Relaxed structures: RuRh

Films of RuRh with (11-20) faces were cut to different thicknesses. Each has the bulk's composition, and bare surfaces. The in-plane lattice was held at the bulk's, and all atoms relaxed.

The (11-20) surface of RuRh (P-6m2), 4.0 Å film, relaxed in PBEsol (GPAW):
6
Lattice="4.2852 0 0 0 4.6646 0 0 0 15.6884" pbc="T T F"
Rh 2.143 2.452 6.591
Ru 0 3.763 6.652
Rh 2.143 0.138 7.844
Ru 0 1.426 7.844
Ru 0 3.763 9.037
Rh 2.143 2.452 9.098

The (11-20) surface of RuRh (P-6m2), 5.4 Å film, relaxed in PBEsol (GPAW):
8
Lattice="4.2852 0 0 0 4.6646 0 0 0 17.0326" pbc="T T F"
Rh 2.143 2.402 6.54
Ru 0 3.808 6.683
Rh 2.143 0.071 7.839
Ru 0 1.494 7.819
Rh 2.143 2.404 9.193
Ru 0 3.826 9.214
Ru 0 1.475 10.349
Rh 2.143 0.07 10.493

The (11-20) surface of RuRh (P-6m2), 6.7 Å film, relaxed in PBEsol (GPAW):
10
Lattice="4.2852 0 0 0 4.6646 0 0 0 18.3768" pbc="T T F"
Rh 2.143 2.37 6.576
Ru 0 3.827 6.666
Rh 2.143 0.056 7.816
Ru 0 1.494 7.83
Rh 2.143 2.357 9.188
Ru 0 3.92 9.188
Ru 0 1.494 10.546
Rh 2.143 0.056 10.56
Ru 0 3.827 11.71
Rh 2.143 2.37 11.801

The (11-20) surface of RuRh (P-6m2), 8.1 Å film, relaxed in PBEsol (GPAW):
12
Lattice="4.2852 0 0 0 4.6646 0 0 0 19.7211" pbc="T T F"
Rh 2.143 2.377 6.564
Ru 0 3.843 6.674
Rh 2.143 0.059 7.826
Ru 0 1.489 7.827
Rh 2.143 2.348 9.161
Ru 0 3.877 9.188
Ru 0 1.545 10.533
Rh 2.143 0.016 10.56
Rh 2.143 2.391 11.895
Ru 0 3.822 11.894
Ru 0 1.511 13.047
Rh 2.143 0.045 13.157
